Relaxed structures: Mo4STe7

One point defect at a time was put into Mo4STe7: Te vacancy (site 2 of 7); Te interstitial; Cu interstitial. The perfect cell has 36 atoms. Its lattice was held, and the atoms relaxed.

Mo4STe7 (P3m1), relaxed in rev-vdW-DF2 (VASP):
{"group": "P3m1", "cell": {"a": 3.486, "c": 27.721}, "sites": [["Mo", "1b", "1/3", "2/3", 0.3789], ["Mo", "1b", "1/3", "2/3", 0.8671], ["Mo", "1c", "2/3", "1/3", 0.123], ["Mo", "1c", "2/3", "1/3", 0.6364], ["S", "1b", "1/3", "2/3", 0.6877], ["Te", "1b", "1/3", "2/3", 0.0567], ["Te", "1b", "1/3", "2/3", 0.1891], ["Te", "1b", "1/3", "2/3", 0.5693], ["Te", "1c", "2/3", "1/3", 0.3126], ["Te", "1c", "2/3", "1/3", 0.445], ["Te", "1c", "2/3", "1/3", 0.801], ["Te", "1c", "2/3", "1/3", 0.9332]]}

A neutral Cu interstitial in Mo4STe7 (P3m1), 36-atom cell, spin-polarized, relaxed in rev-vdW-DF2 (VASP):
{"group": "P31m", "cell": {"a": 6.039, "c": 27.721}, "sites": [["Cu", "1a", 0, 0, 0.7241], ["Mo", "1a", 0, 0, 0.1241], ["Mo", "1a", 0, 0, 0.6296], ["Mo", "2b", "1/3", "2/3", 0.1238], ["Mo", "2b", "1/3", "2/3", 0.6302], ["Mo", "3c", 0, 0.3333, 0.3765], ["Mo", "3c", 0, 0.3693, 0.8703], ["S", "3c", 0, 0.3395, 0.6819], ["Te", "1a", 0, 0, 0.3103], ["Te", "1a", 0, 0, 0.4427], ["Te", "1a", 0, 0, 0.8133], ["Te", "1a", 0, 0, 0.9308], ["Te", "2b", "1/3", "2/3", 0.3104], ["Te", "2b", "1/3", "2/3", 0.4426], ["Te", "2b", "1/3", "2/3", 0.8006], ["Te", "2b", "1/3", "2/3", 0.9396], ["Te", "3c", 0, 0.3323, 0.0578], ["Te", "3c", 0, 0.3336, 0.5628], ["Te", "3c", 0, 0.3337, 0.19]]}
